Relaxed structures: SrBeAsH

In SrBeAsH, every Sr atom was replaced by Ca or Ba. Each began in the structure of SrBeAsH, and the atoms and the lattice relaxed within its symmetry.

SrBeAsH (P3m1), relaxed in PBEsol+D3(BJ) (GPAW):
{"group": "P3m1", "cell": {"a": 3.929, "c": 4.539}, "sites": [["As", "1c", "2/3", "1/3", 0.5338], ["Be", "1b", "1/3", "2/3", 0.4379], ["H", "1b", "1/3", "2/3", 0.1139], ["Sr", "1a", 0, 0, 0.0025]]}

BaBeAsH (P3m1), relaxed in PBEsol+D3(BJ) (GPAW):
{"group": "P3m1", "cell": {"a": 4.043, "c": 4.858}, "sites": [["As", "1c", "2/3", "1/3", 0.5171], ["Ba", "1a", 0, 0, 0.994], ["Be", "1b", "1/3", "2/3", 0.4389], ["H", "1b", "1/3", "2/3", 0.1381]]}

CaBeAsH (P3m1), held on the lattice of SrBeAsH, relaxed in r2SCAN (VASP):
{"group": "P3m1", "cell": {"a": 4.003, "c": 4.726}, "sites": [["As", "1c", "2/3", "1/3", 0.545], ["Be", "1b", "1/3", "2/3", 0.4291], ["Ca", "1a", 0, 0, 0.9991], ["H", "1b", "1/3", "2/3", 0.1149]]}

CaBeAsH (P3m1), held on the lattice of SrBeAsH, relaxed in PBEsol (Quantum ESPRESSO):
{"group": "P3m1", "cell": {"a": 3.967, "c": 4.627}, "sites": [["As", "1c", "2/3", "1/3", 0.5447], ["Be", "1b", "1/3", "2/3", 0.4314], ["Ca", "1a", 0, 0, 0.0043], ["H", "1b", "1/3", "2/3", 0.1077]]}

CaBeAsH (P3m1), held on the lattice of SrBeAsH, relaxed in PBEsol+D3(BJ) (GPAW):
{"group": "P3m1", "cell": {"a": 3.929, "c": 4.54}, "sites": [["As", "1c", "2/3", "1/3", 0.5456], ["Be", "1b", "1/3", "2/3", 0.4328], ["Ca", "1a", 0, 0, 0.0058], ["H", "1b", "1/3", "2/3", 0.1038]]}

CaBeAsH (P3m1), held on the lattice of SrBeAsH, relaxed in HSE06 (VASP):
{"group": "P3m1", "cell": {"a": 3.989, "c": 4.712}, "sites": [["As", "1c", "2/3", "1/3", 0.544], ["Be", "1b", "1/3", "2/3", 0.4296], ["Ca", "1a", 0, 0, 0.0007], ["H", "1b", "1/3", "2/3", 0.1138]]}
